Crystal record: AgCu5Al2 (Amm2)

This crystal was derived from AgCu5Sn2 (Amm2; itself made from Cu3Sn by substitution) by replacing Sn by Al.

The geometry is from PBE (VASP, 500 eV cutoff) under symmetry constraints. Values from the machine-learned potential SevenNet-l3i5 follow a separate relaxation.

Computing times, on virtual CPUs of a shared server
Method | k-points | One run
PBE (VASP) | 9×8×8 | 2.7 min on 2 CPUs
LAK (VASP) | 9×8×8 | 5.5 min on 6 CPUs
SevenNet-l3i5 | n/a | under 1 s on 1 CPU
One run is the wall time to compute the 8-atom cell from scratch, at fixed geometry with those k-points, plus any analysis of its bands, orbitals and charges, which differs between methods.

The density of states is a broadened average over interpolated bands, and can be 20% or more from the value at the Fermi level itself. A review of the runs doubts the density of states, as the k-mesh, or the interpolation on it, may be too coarse.

The crystal is orthorhombic (Amm2). Its primitive cell in POSCAR format:
AgCu5Al2
1.0
4.315 0 0
0 2.7006 4.5827
0 -2.7006 4.5827
Cu Ag Al
5 1 2
Direct
0.5 0.6578 0.1775
0.5 0.1775 0.6578
0 0.838 0.3336
0 0.3336 0.838
0.5 0.1627 0.1627
0 0.8365 0.8365
0.5 0.6591 0.6591
0 0.3348 0.3348

At 0 K, SevenNet-l3i5 finds no imaginary vibration in a supercell of 64 atoms.

Formation energy (eV/atom): PBE gives −0.129, SevenNet-l3i5 gives −0.137
Volume per atom (Å³): PBE gives 13.35, SevenNet-l3i5 gives 13.26
Bulk modulus (GPa): SevenNet-l3i5 gives 120
Density of states at E_F (states/eV per atom): PBE gives 0.31

It has no band gap in PBE, and the states at the Fermi level are mainly Cu d and Cu p.